Relaxed structures: CdPSe3

Biaxial strain was applied to a sheet of CdPSe3 in its plane. Positive strain is tensile. Only the atoms relaxed in the strained cells.

A sheet of CdPSe3, relaxed in PBEsol (GPAW):
10
Lattice="6.4675 0 0 -3.2338 5.601 0 0 0 16.5744" pbc="T T F"
Se 2.091 0.096 6.521
Se 5.339 1.763 6.521
Se 2.271 3.742 6.521
P 3.234 1.867 7.155
Cd 0 3.734 8.133
Cd 0 0 8.442
P 3.234 1.867 9.419
Se 1.129 1.971 10.054
Se -2.091 3.638 10.054
Se 0.962 5.593 10.054

A sheet of CdPSe3, relaxed in r2SCAN (VASP) (doubtful):
10
Lattice="6.5571 0 0 -3.2785 5.6786 0 0 0 16.5744" pbc="T T F"
Se 2.23 0.08 6.515
Se 5.373 1.891 6.515
Se 2.233 3.707 6.515
P 3.279 1.893 7.157
Cd 0 0 8.29
Cd 0 3.786 8.284
P 3.279 1.893 9.417
Se 4.324 0.078 10.059
Se 1.184 1.895 10.059
Se 4.327 3.706 10.059

A sheet of CdPSe3, +1% biaxial strain in its plane, relaxed in PBEsol (GPAW):
10
Lattice="6.5327 0 0 -3.2664 5.6575 0 0 0 16.5744" pbc="T T F"
Se 2.141 0.096 6.533
Se 5.379 1.806 6.533
Se 2.279 3.756 6.533
P 3.266 1.886 7.158
Cd 0 3.772 8.167
Cd 0 0 8.408
P 3.266 1.886 9.416
Se 4.254 0.016 10.041
Se 1.153 1.966 10.041
Se 4.392 3.676 10.041

A sheet of CdPSe3, +1% biaxial strain in its plane, relaxed in r2SCAN (VASP) (doubtful):
10
Lattice="6.6223 0 0 -3.3111 5.7351 0 0 0 16.5744" pbc="T T F"
Se 2.261 0.091 6.528
Se 5.413 1.913 6.528
Se 2.259 3.731 6.528
P 3.311 1.912 7.161
Cd 0 0 8.286
Cd 0 3.823 8.289
P 3.311 1.912 9.414
Se 4.363 0.092 10.046
Se 1.209 1.911 10.046
Se 4.361 3.732 10.046

A sheet of CdPSe3, +2% biaxial strain in its plane, relaxed in PBEsol (GPAW) (doubtful):
10
Lattice="6.5974 0 0 -3.2987 5.7135 0 0 0 16.5744" pbc="T T F"
Se 2.195 0.093 6.544
Se 5.419 1.855 6.544
Se 2.282 3.766 6.544
P 3.299 1.905 7.161
Cd 0 3.809 8.211
Cd 0 0 8.364
P 3.299 1.905 9.413
Se 4.316 0.043 10.03
Se 1.178 1.954 10.03
Se 4.402 3.716 10.03

A sheet of CdPSe3, +2% biaxial strain in its plane, relaxed in r2SCAN (VASP) (doubtful):
10
Lattice="6.6878 0 0 -3.3439 5.7918 0 0 0 16.5744" pbc="T T F"
Se 2.291 0.103 6.54
Se 5.453 1.932 6.54
Se 2.288 3.756 6.54
P 3.344 1.931 7.163
Cd 0 0 8.284
Cd 0 3.861 8.291
P 3.344 1.931 9.411
Se 4.4 0.105 10.035
Se 1.235 1.929 10.035
Se 4.397 3.758 10.035

A sheet of CdPSe3, +4% biaxial strain in its plane, relaxed in PBEsol (GPAW):
10
Lattice="6.7268 0 0 -3.3634 5.8256 0 0 0 16.5744" pbc="T T F"
Se 2.296 0.093 6.567
Se 5.498 1.942 6.567
Se 2.296 3.79 6.567
P 3.363 1.942 7.166
Cd 0 0 8.287
Cd 0 3.884 8.288
P 3.363 1.942 9.409
Se 4.431 0.093 10.007
Se 1.229 1.941 10.007
Se 4.43 3.791 10.007

A sheet of CdPSe3, +4% biaxial strain in its plane, relaxed in r2SCAN (VASP):
10
Lattice="6.819 0 0 -3.4095 5.9054 0 0 0 16.5744" pbc="T T F"
Se 2.345 0.131 6.561
Se 5.533 1.966 6.561
Se 2.35 3.809 6.561
P 3.409 1.968 7.168
Cd 0 0 8.293
Cd 0 3.937 8.281
P 3.409 1.968 9.407
Se 4.469 0.128 10.013
Se 1.286 1.971 10.013
Se 4.474 3.806 10.013
